Relaxed structures: In2AlP3

In In2AlP3, one Al atom in 4 was replaced by Ga or Ge. All runs used one cell of 24 atoms, in which the atoms and the lattice relaxed.

Ga substituting for Al in In2AlP3 (P-3m1), 1 in 4, relaxed in PBEsol (VASP):
{"group": "P-3m1", "cell": {"a": 7.535, "c": 9.224}, "sites": [["Al", "3e", 0, 0.5, 0], ["Ga", "1a", 0, 0, 0], ["In", "2d", "1/3", "2/3", 0.6731], ["In", "6i", 0.1666, 0.3332, 0.3255], ["P", "1b", 0, 0, 0.5], ["P", "2d", "1/3", "2/3", 0.1451], ["P", "3f", 0, 0.5, 0.5], ["P", "6i", 0.1683, 0.3366, 0.8543]]}

Ge substituting for Al in In2AlP3 (P-3m1), 1 in 4, relaxed in PBEsol (VASP):
{"group": "P-3m1", "cell": {"a": 7.517, "c": 9.274}, "sites": [["Al", "3e", 0, 0.5, 0], ["Ge", "1a", 0, 0, 0], ["In", "2d", "1/3", "2/3", 0.6715], ["In", "6i", 0.1666, 0.3333, 0.3255], ["P", "1b", 0, 0, 0.5], ["P", "2d", "1/3", "2/3", 0.1456], ["P", "3f", 0, 0.5, 0.5], ["P", "6i", 0.168, 0.3361, 0.8543]]}
